Cs2Li3FeO4 (Ibam)

The starting structure is that of Cs2Li3GaO4 (Ibam), with Ga replaced by Fe.

VASP relaxed the atoms and the lattice in PBE+U, with PBE PAW potentials (Li_sv, O, Fe_pv, Cs_sv), a 520 eV cutoff, Gaussian smearing of 0.05 eV, U = 5.3 eV on Fe d and 5×5×5 k-points along the computed cell's own vectors. r2SCAN was run once at that geometry, with no U, from the same starting spins. The spins are collinear and spin–orbit coupling is left out, so no moment has an orbital part. An atom's moment is the part within a sphere round it, so the atoms' moments needn't add up to the cell's. In a test, such moments on V to Ni lay typically 0.2 to 0.4 μB from measured ordered moments. In a test, a search of spin orders like the one below ended with antiparallel spins for three in four known antiferromagnets, and with parallel ones for seven in eight ferromagnets.

Computing times, on virtual CPUs of a shared Intel Xeon server
Method | k-points | Work | Runs | Total CPU time
PBE+U (VASP) | 5×5×5 | 1 cell of 20 atoms, relaxed | 3 | 1.8 h
r2SCAN (VASP) | 5×5×5 | 1 cell of 20 atoms, fixed geometry | 1 | 98 min
A total includes any relaxation, mostly from another method's geometry, and further runs for band edges, spin states, other properties or references, whose cells and meshes can differ.

The PBE+U formation energy is against the pure elements, each relaxed by the same method but with no U on Fe. It includes the fitted corrections of Wang et al. (2021) that the Materials Project uses: −0.687 eV for each O and −2.256 eV for each Fe. In a test on known compounds, such values lay typically 0.05 eV per atom from measured enthalpies, and over 0.18 in one case of ten. It doesn't show whether the crystal is stable against other compounds.

The crystal is orthorhombic, Ibam (No. 72), with a = 5.103 Å, b = 10.150 Å, c = 12.038 Å. These and the sites are of the conventional cell, and the computed one has 20 atoms.

Element | Site | Position | Spin moment in PBE+U (μB) | Spin moment in r2SCAN (μB)
Li | 8g | 0, 0.2588, 1/4 | 0.00 | 0.00
Li | 4b | 0, 1/2, 1/4 | 0.00 | 0.00
O | 16k | 0.2359, 0.1189, 0.1765 | 0.16 | 0.20
Fe | 4a | 0, 0, 1/4 | 4.13 | 3.90
Cs | 8j | 0.2377, 0.3720, 0 | 0.00 | 0.00

Property | Method and value
Net spin moment of the 20-atom cell | PBE+U gives 10.00 μB, r2SCAN gives 10.00 μB
Formation energy | PBE+U gives −1.859 eV/atom
Volume | PBE+U gives 15.59 Å³ per atom

In PBE+U the state given has parallel spins, and a gap at the computed k-points. Its spins started with sizes of 5 μB on Fe. The crystal was first relaxed from a start with parallel spins, and one other pattern of signs was then tried at that geometry. The first state is the one given. The other had antiparallel spins that cancel, and lay within 1 meV per atom of Fe of it, above or below. So small a difference leaves the true order open. The relaxation kept the symmetry of the atoms and their starting spins. Any distortions of under 0.02 Å were then averaged out.